Computed properties of CsKOs2F12 (R-3m)

CsKOs2F12 was modelled from CsRuF6 (R-3m) by replacing Ru by Os, then replacing 50% of the Cs by K in an ordered pattern.

VASP relaxed the cell in r2SCAN, with PBE PAW potentials (F, K_sv, Cs_sv, Os), a 520 eV cutoff, Gaussian smearing of 0.02 eV. That geometry also served for the hybrid HSE06 (Quantum ESPRESSO). A copy was also relaxed with PBEsol (GPAW).

Computing times, on virtual CPUs of a shared AMD EPYC server
Method | k-points | One run
r2SCAN (VASP) | 4×4×4 | not given
PBEsol (GPAW) | 4×4×4 | 6.8 min on 6 CPUs
mBEEF (VASP) | 4×4×4 | not given
mBJ (VASP) | 4×4×4 | not given
HSE06 (Quantum ESPRESSO) | 2×2×2 | not given
r2SCANh (VASP) | 2×2×2 | not given
One run is the wall time to compute the 16-atom cell from scratch, at fixed geometry with those k-points, plus any analysis of its bands, orbitals and charges, which differs between methods.

Spin-orbit coupling is left out of the properties listed below, though the crystal holds Os. Bulk CsKOs2F12 was computed with parallel spins. At its relaxed geometry under PBEsol, one antiparallel start ends within 15 meV per magnetic atom, so the true order is left open.

data_CsKOs2F12
_symmetry_space_group_name_H-M 'R-3m'
_symmetry_Int_Tables_number 166
_cell_length_a 7.796
_cell_length_b 7.796
_cell_length_c 15.2
_cell_angle_alpha 90
_cell_angle_beta 90
_cell_angle_gamma 120
loop_
_atom_site_label
_atom_site_fract_x
_atom_site_fract_y
_atom_site_fract_z
F1 0.2288 0.1144 0.3099
F2 0.112 0.224 0.1614
Os1 0 0 0.2371
K1 0 0 0
Cs1 0 0 0.5

Method | Band gap (eV) | Formation energy (eV/atom) | Spin moment per atom (μB) | Volume per atom (Å³)
r2SCAN | 2.06 | −2.360 | 0.38 | 16.67
HSE06 | 3.58 | n/a | 0.38 | n/a
PBEsol | 1.21 | −2.173 | 0.38 | 17.00

In r2SCAN the valence edge is mainly Os d and F p; the conduction edge is mainly Os d and F p. AM05 in the program VASP disagrees on the volume per atom, giving 18.41 Å³.

At 0 K, the machine-learned potential SevenNet-0 finds it unstable, with imaginary vibration at the zone centre (down to 36i cm⁻¹). Its r2SCAN energy of mixing from CsOsF6 and KOsF6 in the R-3m structure is +4 meV/atom.